Relaxed structures: InGaAl2N4

Biaxial strain was applied to InGaAl2N4 in the (001) plane. Positive strain is tensile. The atoms and the rest of the lattice relaxed, so that the only stress is the imposed one.

InGaAl2N4 (I-4), relaxed in MS0 (VASP):
{"group": "I-4", "cell": {"a": 4.564, "c": 9.055}, "sites": [["Al", "2a", 0, 0, 0], ["Al", "2c", 0, 0.5, 0.25], ["Ga", "2b", 0, 0, 0.5], ["In", "2d", 0, 0.5, 0.75], ["N", "8g", 0.2188, 0.2681, 0.1173]]}

InGaAl2N4 (I-4), -1.5% biaxial strain in the (001) plane, relaxed in r2SCAN (VASP):
{"group": "I-4", "cell": {"a": 4.501, "c": 9.192}, "sites": [["Al", "2a", 0, 0, 0], ["Al", "2c", 0, 0.5, 0.25], ["Ga", "2b", 0, 0, 0.5], ["In", "2d", 0, 0.5, 0.75], ["N", "8g", 0.2189, 0.2671, 0.1179]]}

InGaAl2N4 (I-4), -1.5% biaxial strain in the (001) plane, relaxed in PBEsol (Quantum ESPRESSO):
{"group": "I-4", "cell": {"a": 4.495, "c": 9.207}, "sites": [["Al", "2a", 0, 0, 0], ["Al", "2c", 0, 0.5, 0.25], ["Ga", "2b", 0, 0, 0.5], ["In", "2d", 0, 0.5, 0.75], ["N", "8g", 0.2209, 0.2668, 0.118]]}

InGaAl2N4 (I-4), -1.5% biaxial strain in the (001) plane, relaxed in MS0 (VASP):
{"group": "I-4", "cell": {"a": 4.495, "c": 9.196}, "sites": [["Al", "2a", 0, 0, 0], ["Al", "2c", 0, 0.5, 0.25], ["Ga", "2b", 0, 0, 0.5], ["In", "2d", 0, 0.5, 0.75], ["N", "8g", 0.2186, 0.2683, 0.1173]]}

InGaAl2N4 (I-4), +1.5% biaxial strain in the (001) plane, relaxed in r2SCAN (VASP):
{"group": "I-4", "cell": {"a": 4.638, "c": 8.88}, "sites": [["Al", "2a", 0, 0, 0], ["Al", "2c", 0, 0.5, 0.25], ["Ga", "2b", 0, 0, 0.5], ["In", "2d", 0, 0.5, 0.75], ["N", "8g", 0.2193, 0.2669, 0.1176]]}

InGaAl2N4 (I-4), +1.5% biaxial strain in the (001) plane, relaxed in PBEsol (Quantum ESPRESSO):
{"group": "I-4", "cell": {"a": 4.632, "c": 8.89}, "sites": [["Al", "2a", 0, 0, 0], ["Al", "2c", 0, 0.5, 0.25], ["Ga", "2b", 0, 0, 0.5], ["In", "2d", 0, 0.5, 0.75], ["N", "8g", 0.2213, 0.2666, 0.1177]]}

InGaAl2N4 (I-4), +1.5% biaxial strain in the (001) plane, relaxed in MS0 (VASP):
{"group": "I-4", "cell": {"a": 4.632, "c": 8.889}, "sites": [["Al", "2a", 0, 0, 0], ["Al", "2c", 0, 0.5, 0.25], ["Ga", "2b", 0, 0, 0.5], ["In", "2d", 0, 0.5, 0.75], ["N", "8g", 0.2189, 0.2679, 0.1171]]}

InGaAl2N4 (I-4), +3% biaxial strain in the (001) plane, relaxed in r2SCAN (VASP):
{"group": "I-4", "cell": {"a": 4.706, "c": 8.712}, "sites": [["Al", "2a", 0, 0, 0], ["Al", "2c", 0, 0.5, 0.25], ["Ga", "2b", 0, 0, 0.5], ["In", "2d", 0, 0.5, 0.75], ["N", "8g", 0.2195, 0.2668, 0.1174]]}

InGaAl2N4 (I-4), +3% biaxial strain in the (001) plane, relaxed in PBEsol (Quantum ESPRESSO):
{"group": "I-4", "cell": {"a": 4.7, "c": 8.717}, "sites": [["Al", "2a", 0, 0, 0], ["Al", "2c", 0, 0.5, 0.25], ["Ga", "2b", 0, 0, 0.5], ["In", "2d", 0, 0.5, 0.75], ["N", "8g", 0.2216, 0.2665, 0.1175]]}

InGaAl2N4 (I-4), +3% biaxial strain in the (001) plane, relaxed in MS0 (VASP):
{"group": "I-4", "cell": {"a": 4.701, "c": 8.72}, "sites": [["Al", "2a", 0, 0, 0], ["Al", "2c", 0, 0.5, 0.25], ["Ga", "2b", 0, 0, 0.5], ["In", "2d", 0, 0.5, 0.75], ["N", "8g", 0.219, 0.2678, 0.1169]]}

InGaAl2N4 (I-4), +3% biaxial strain in the (001) plane, other dimensions held, relaxed in r2SCAN (VASP):
{"group": "I-4", "cell": {"a": 4.706, "c": 9.041}, "sites": [["Al", "2a", 0, 0, 0], ["Al", "2c", 0, 0.5, 0.25], ["Ga", "2b", 0, 0, 0.5], ["In", "2d", 0, 0.5, 0.75], ["N", "8g", 0.2193, 0.2666, 0.1179]]}

InGaAl2N4 (I-4), +3% biaxial strain in the (001) plane, other dimensions held, relaxed in PBEsol (Quantum ESPRESSO):
{"group": "I-4", "cell": {"a": 4.7, "c": 9.053}, "sites": [["Al", "2a", 0, 0, 0], ["Al", "2c", 0, 0.5, 0.25], ["Ga", "2b", 0, 0, 0.5], ["In", "2d", 0, 0.5, 0.75], ["N", "8g", 0.2214, 0.2663, 0.118]]}

InGaAl2N4 (I-4), +3% biaxial strain in the (001) plane, other dimensions held, relaxed in MS0 (VASP):
{"group": "I-4", "cell": {"a": 4.701, "c": 9.055}, "sites": [["Al", "2a", 0, 0, 0], ["Al", "2c", 0, 0.5, 0.25], ["Ga", "2b", 0, 0, 0.5], ["In", "2d", 0, 0.5, 0.75], ["N", "8g", 0.2187, 0.2673, 0.1176]]}
